Relaxed structures: HfSn4Se10

In HfSn4Se10, one Se atom in 20 (site 4 of 5) was replaced by As or Sb. All runs used one cell of 30 atoms, in which the atoms and the lattice relaxed.

HfSn4Se10 (C2/m), relaxed in r2SCAN+D3(BJ):
{"group": "C2/m", "cell": {"a": 14.078, "b": 3.806, "c": 14.709, "beta": 92.31}, "sites": [["Hf", "2b", 0, 0.5, 0], ["Se", "4i", 0.0359, 0.5, 0.182], ["Se", "4i", 0.0647, 0, 0.6162], ["Se", "4i", 0.1323, 0, 0.9843], ["Se", "4i", 0.1658, 0.5, 0.4164], ["Se", "4i", 0.2325, 0.5, 0.7834], ["Sn", "4i", 0.098, 0, 0.7999], ["Sn", "4i", 0.1992, 0.5, 0.5995]]}

HfSn4Se10 (started in C2/m), relaxed in rVV10 (doubtful: it relaxed to a cell whose proportions differ from the given one's by over 8%):
{"group": "P-1", "cell": {"a": 3.899, "b": 7.181, "c": 15.015, "alpha": 85.4, "beta": 89.98, "gamma": 74.32}, "sites": [["Hf", "1d", 0.5, 0, 0], ["Se", "2i", 0.0587, 0.8832, 0.6136], ["Se", "2i", 0.1348, 0.7293, 0.9879], ["Se", "2i", 0.2619, 0.4776, 0.2144], ["Se", "2i", 0.3392, 0.3209, 0.5861], ["Se", "2i", 0.459, 0.0829, 0.8184], ["Sn", "2i", 0.0982, 0.8036, 0.7998], ["Sn", "2i", 0.3014, 0.3975, 0.4008]]}

HfSn4Se10 (started in C2/m), relaxed in HSE06+D3(BJ):
{"group": "P-1", "cell": {"a": 3.762, "b": 7.045, "c": 14.453, "alpha": 86.41, "beta": 89.95, "gamma": 74.62}, "sites": [["Hf", "1d", 0.5, 0, 0], ["Se", "2i", 0.0618, 0.8778, 0.6146], ["Se", "2i", 0.1365, 0.7256, 0.9867], ["Se", "2i", 0.2643, 0.4728, 0.2145], ["Se", "2i", 0.3372, 0.3241, 0.5854], ["Se", "2i", 0.4609, 0.0798, 0.8153], ["Sn", "2i", 0.0982, 0.8037, 0.8001], ["Sn", "2i", 0.3007, 0.3986, 0.4005]]}

As substituting for Se (site 4 of 5) in HfSn4Se10 (C2/m), 1 in 20, relaxed in r2SCAN+D3(BJ):
30
Lattice="-6.8581 1.8832 0.1372 0.0303 7.631 0.0221 0.5163 -3.8535 -14.805" pbc="T T T"
Hf -6.272 -0.064 -14.657
Hf -6.263 3.749 -14.644
Se -1.263 -0.037 -14.49
Se -1.249 3.782 -14.518
Se -5.855 -0.084 -11.969
Se -5.841 3.749 -11.96
Sn -0.864 -0.047 -11.776
Sn -0.87 3.769 -11.801
Se -2.769 -1.952 -11.571
Se -2.747 1.869 -11.534
Se -0.473 -0.085 -9.075
Se -0.542 3.78 -9.07
Sn -2.444 1.864 -8.787
Sn -2.445 5.69 -8.812
As -4.365 -0.007 -8.579
Se -4.352 3.78 -8.544
Se -2.058 1.9 -6.081
Se -2.043 5.693 -6.102
Sn -4.016 -0.01 -5.909
Sn -3.94 3.798 -5.843
Se -5.878 1.928 -5.527
Se -5.859 5.678 -5.531
Se -3.523 7.605 -3.178
Se -3.526 3.795 -3.132
Sn -5.42 1.89 -2.862
Sn -5.408 5.7 -2.861
Se -0.436 1.917 -2.628
Se -0.413 5.727 -2.635
Se -4.948 1.871 -0.143
Se -4.936 5.694 -0.134

As substituting for Se (site 4 of 5) in HfSn4Se10 (C2/m), 1 in 20, relaxed in rVV10 (doubtful: it relaxed to a cell whose proportions differ from the given one's by over 8%):
30
Lattice="-6.7215 1.9379 0.2876 0.0265 7.8432 0.0171 0.8278 -3.9514 -15.1388" pbc="T T T"
Se -0.929 3.896 -14.855
Hf -5.81 -0.051 -14.847
Se -0.941 -0.029 -14.819
Hf -5.803 3.864 -14.832
Se -5.364 -0.072 -12.121
Se -5.358 3.868 -12.114
Sn -0.562 -0.041 -12.014
Sn -0.574 3.885 -12.045
Se -2.517 -1.999 -11.802
Se -2.493 1.93 -11.75
Se -0.155 -0.089 -9.216
Se -0.237 3.918 -9.218
Sn -2.209 5.861 -8.954
Sn -2.212 1.921 -8.916
As -4.208 -0.003 -8.726
Se -4.156 3.885 -8.681
Se -1.821 5.861 -6.158
Se -1.844 1.951 -6.125
Sn -3.847 -0.012 -5.975
Sn -3.757 3.908 -5.889
Se -5.748 1.982 -5.551
Se -5.733 5.833 -5.562
Se -3.321 7.818 -3.165
Se -3.322 3.906 -3.095
Sn -5.256 1.944 -2.808
Sn -5.251 5.862 -2.812
Se -0.46 1.969 -2.659
Se -0.437 5.885 -2.67
Se -4.795 1.927 0.004
Se -4.785 5.858 0.011

As substituting for Se (site 4 of 5) in HfSn4Se10 (C2/m), 1 in 20, relaxed in HSE06+D3(BJ):
30
Lattice="-6.6118 1.8456 0.2221 0.0517 7.56 0.039 0.6661 -3.8504 -14.5365" pbc="T T T"
Se -1.1 -0.072 -14.219
Se -1.074 3.713 -14.242
Se -5.425 -0.154 -11.632
Se -5.402 3.651 -11.618
Sn -0.663 3.687 -11.555
Sn -0.653 -0.094 -11.531
Se -2.565 -1.973 -11.367
Se -2.519 1.8 -11.29
Se -0.354 3.72 -8.854
Se -0.276 -0.182 -8.85
Sn -2.234 1.828 -8.565
Sn -2.271 5.598 -8.625
As -4.168 0.016 -8.406
Se -4.138 3.709 -8.342
Se -1.867 1.867 -5.89
Se -1.852 5.637 -5.944
Sn -3.823 -0.015 -5.755
Sn -3.726 3.751 -5.67
Se -5.655 1.901 -5.365
Se -5.626 5.616 -5.372
Se -3.316 3.75 -2.986
Se -3.302 7.517 -3.032
Sn -5.195 1.857 -2.727
Sn -5.178 5.633 -2.722
Se -0.446 1.902 -2.606
Se -0.416 5.678 -2.612
Se -4.705 1.826 -0.05
Se -4.681 5.617 -0.025
Hf -6.538 3.733 0.231
Hf -6.522 7.506 0.25
